Relaxed structures: GaBP2

Hydrostatic pressure was applied to GaBP2. The atoms and the lattice relaxed at each pressure.

GaBP2 (P3m1), relaxed in WC (Quantum ESPRESSO):
{"group": "P3m1", "cell": {"a": 3.496, "c": 5.923}, "sites": [["B", "1a", 0, 0, 0.004], ["Ga", "1b", "1/3", "2/3", 0.5065], ["P", "1a", 0, 0, 0.338], ["P", "1b", "1/3", "2/3", 0.9015]]}

GaBP2 (P3m1), relaxed in r2SCAN+rVV10 (VASP):
{"group": "P3m1", "cell": {"a": 3.498, "c": 5.911}, "sites": [["B", "1a", 0, 0, 0.0047], ["Ga", "1b", "1/3", "2/3", 0.5057], ["P", "1a", 0, 0, 0.3393], ["P", "1b", "1/3", "2/3", 0.9003]]}

GaBP2 (P3m1), at 1.5 GPa, relaxed in PBEsol (VASP):
{"group": "P3m1", "cell": {"a": 3.471, "c": 5.886}, "sites": [["B", "1a", 0, 0, 0.0035], ["Ga", "1b", "1/3", "2/3", 0.5072], ["P", "1a", 0, 0, 0.3378], ["P", "1b", "1/3", "2/3", 0.9015]]}

GaBP2 (P3m1), at 1.5 GPa, relaxed in WC (Quantum ESPRESSO):
{"group": "P3m1", "cell": {"a": 3.479, "c": 5.902}, "sites": [["B", "1a", 0, 0, 0.0036], ["Ga", "1b", "1/3", "2/3", 0.5072], ["P", "1a", 0, 0, 0.3376], ["P", "1b", "1/3", "2/3", 0.9016]]}

GaBP2 (P3m1), at 1.5 GPa, relaxed in r2SCAN+rVV10 (VASP):
{"group": "P3m1", "cell": {"a": 3.481, "c": 5.891}, "sites": [["B", "1a", 0, 0, 0.0043], ["Ga", "1b", "1/3", "2/3", 0.5063], ["P", "1a", 0, 0, 0.339], ["P", "1b", "1/3", "2/3", 0.9004]]}

GaBP2 (P3m1), at 1.5 GPa, relaxed in LDA (CP2K):
{"group": "P3m1", "cell": {"a": 3.453, "c": 5.851}, "sites": [["B", "1a", 0, 0, 0.0037], ["Ga", "1b", "1/3", "2/3", 0.507], ["P", "1a", 0, 0, 0.3379], ["P", "1b", "1/3", "2/3", 0.9013]]}

GaBP2 (P3m1), at 3 GPa, relaxed in PBEsol (VASP):
{"group": "P3m1", "cell": {"a": 3.455, "c": 5.867}, "sites": [["B", "1a", 0, 0, 0.0031], ["Ga", "1b", "1/3", "2/3", 0.5078], ["P", "1a", 0, 0, 0.3374], ["P", "1b", "1/3", "2/3", 0.9016]]}

GaBP2 (P3m1), at 3 GPa, relaxed in WC (Quantum ESPRESSO):
{"group": "P3m1", "cell": {"a": 3.463, "c": 5.883}, "sites": [["B", "1a", 0, 0, 0.0032], ["Ga", "1b", "1/3", "2/3", 0.5078], ["P", "1a", 0, 0, 0.3373], ["P", "1b", "1/3", "2/3", 0.9017]]}

GaBP2 (P3m1), at 3 GPa, relaxed in r2SCAN+rVV10 (VASP):
{"group": "P3m1", "cell": {"a": 3.466, "c": 5.873}, "sites": [["B", "1a", 0, 0, 0.004], ["Ga", "1b", "1/3", "2/3", 0.5068], ["P", "1a", 0, 0, 0.3387], ["P", "1b", "1/3", "2/3", 0.9005]]}

GaBP2 (P3m1), at 3 GPa, relaxed in LDA (CP2K):
{"group": "P3m1", "cell": {"a": 3.438, "c": 5.833}, "sites": [["B", "1a", 0, 0, 0.0034], ["Ga", "1b", "1/3", "2/3", 0.5076], ["P", "1a", 0, 0, 0.3376], ["P", "1b", "1/3", "2/3", 0.9015]]}

GaBP2 (P3m1), at 6 GPa, relaxed in PBEsol (VASP):
{"group": "P3m1", "cell": {"a": 3.425, "c": 5.833}, "sites": [["B", "1a", 0, 0, 0.0024], ["Ga", "1b", "1/3", "2/3", 0.509], ["P", "1a", 0, 0, 0.3368], ["P", "1b", "1/3", "2/3", 0.9018]]}

GaBP2 (P3m1), at 6 GPa, relaxed in WC (Quantum ESPRESSO):
{"group": "P3m1", "cell": {"a": 3.432, "c": 5.848}, "sites": [["B", "1a", 0, 0, 0.0025], ["Ga", "1b", "1/3", "2/3", 0.509], ["P", "1a", 0, 0, 0.3366], ["P", "1b", "1/3", "2/3", 0.9019]]}

GaBP2 (P3m1), at 6 GPa, relaxed in r2SCAN+rVV10 (VASP):
{"group": "P3m1", "cell": {"a": 3.437, "c": 5.838}, "sites": [["B", "1a", 0, 0, 0.0033], ["Ga", "1b", "1/3", "2/3", 0.5079], ["P", "1a", 0, 0, 0.3381], ["P", "1b", "1/3", "2/3", 0.9007]]}

GaBP2 (P3m1), at 6 GPa, relaxed in LDA (CP2K):
{"group": "P3m1", "cell": {"a": 3.409, "c": 5.799}, "sites": [["B", "1a", 0, 0, 0.0027], ["Ga", "1b", "1/3", "2/3", 0.5087], ["P", "1a", 0, 0, 0.3369], ["P", "1b", "1/3", "2/3", 0.9017]]}
